Relaxed structures: InGa2Al2As5

Films of InGa2Al2As5 with (010) faces were cut to different thicknesses. Each has the bulk's composition, and bare surfaces. Indices refer to the conventional cell of the ordered crystal (Cm). The in-plane lattice was held at the bulk's, and all atoms relaxed.

InGa2Al2As5 (Cm), relaxed in PBE (GPAW):
{"group": "Cm", "cell": {"a": 13.661, "b": 4.123, "c": 10.105, "beta": 119.41}, "sites": [["Al", "2a", 0.1971, 0, 0.7978], ["Al", "2a", 0.3028, 0.5, 0.2019], ["As", "2a", 0.0025, 0, 0.2646], ["As", "2a", 0.0989, 0.5, 0.6546], ["As", "2a", 0.2117, 0, 0.0531], ["As", "2a", 0.2976, 0.5, 0.4447], ["As", "2a", 0.3893, 0, 0.8326], ["Ga", "2a", 0.1022, 0.5, 0.4087], ["Ga", "2a", 0.3969, 0, 0.5915], ["In", "2a", 0.0009, 0, 0.0006]]}

The (010) surface of InGa2Al2As5 (Cm), 4.1 Å film, relaxed in PBE (GPAW):
20
Lattice="12.3748 0 0 -2.7733 9.7174 0 0 0 15.0617" pbc="T T F"
As 10.73 0.622 6.191
As 5.265 2.353 6.168
As 6.767 6.497 6.174
As -0.187 4.43 6.339
As 1.064 8.337 6.375
Ga 10.485 2.86 7.226
In 5.031 4.782 7.195
Al 6.398 8.711 7.181
Al 3.648 0.898 7.311
Ga -0.501 6.668 7.353
Ga 7.073 1.809 7.709
Al 8.449 5.756 7.75
Ga 2.911 7.719 7.836
Al 1.597 3.853 7.88
In -2.543 9.64 7.866
As 8.638 3.478 8.687
As 4.614 9.289 8.723
As 1.966 1.638 8.888
As 3.156 5.481 8.871
As 10.066 7.212 8.893

The (010) surface of InGa2Al2As5 (Cm), 6.2 Å film, relaxed in PBE (GPAW):
30
Lattice="12.3748 0 0 -2.7733 9.7174 0 0 0 17.1234" pbc="T T F"
As 10.884 0.564 6.167
As 5.572 2.253 6.257
As -0.01 4.327 6.312
As 7.018 6.43 6.286
As 1.36 8.25 6.291
In 5.016 4.782 6.797
Al 3.667 0.863 6.926
Ga 10.443 2.875 6.91
Ga -0.459 6.687 6.913
Al 6.379 8.714 6.917
In 12.098 0.103 8.562
As 1.955 1.607 8.562
Ga 6.626 1.97 8.562
As 8.666 3.499 8.562
Al 1.088 3.992 8.562
As 3.122 5.453 8.562
Al 7.995 5.946 8.562
As 10.131 7.261 8.562
Ga 2.453 7.885 8.562
As 4.605 9.266 8.562
Al 3.667 0.863 10.198
Ga 10.443 2.875 10.214
Ga -0.459 6.687 10.211
Al 6.379 8.714 10.206
In 5.016 4.782 10.326
As -0.01 4.327 10.811
As 7.018 6.43 10.837
As 1.36 8.25 10.832
As 5.572 2.253 10.866
As 10.884 0.564 10.956

The (010) surface of InGa2Al2As5 (Cm), 8.2 Å film, relaxed in PBE (GPAW):
40
Lattice="12.3748 0 0 -2.7733 9.7174 0 0 0 19.185" pbc="T T F"
As 10.86 0.565 6.128
As 5.59 2.252 6.237
As -0.009 4.331 6.287
As 7.018 6.427 6.264
As 1.343 8.253 6.286
In 5.079 4.756 6.923
Al 3.743 0.847 7.04
Ga 10.505 2.854 6.999
Ga -0.411 6.66 7.03
Al 6.436 8.691 7.019
In 12.223 0.06 8.378
Ga 6.761 1.937 8.433
Al 1.185 3.948 8.436
Al 8.098 5.899 8.438
Ga 2.546 7.862 8.45
As 2.026 1.592 8.626
As 8.753 3.479 8.626
As 3.168 5.441 8.595
As 10.195 7.228 8.645
As 4.666 9.235 8.636
As 5.394 2.369 10.54
As -0.134 4.376 10.549
As 10.742 0.582 10.59
As 6.827 6.45 10.559
As 1.179 8.337 10.559
Al 3.297 1.04 10.747
Ga 10.12 3.003 10.735
Al 5.986 8.806 10.749
In 4.649 4.919 10.807
Ga -0.813 6.795 10.752
Al 8.544 5.706 12.145
Ga 7.163 1.801 12.155
Al 1.635 3.832 12.166
Ga 2.931 7.713 12.186
In -2.495 9.615 12.262
As 2.217 1.568 12.921
As 8.917 3.395 12.899
As -1.984 7.11 12.948
As 4.792 9.189 12.898
As 3.286 5.423 13.057
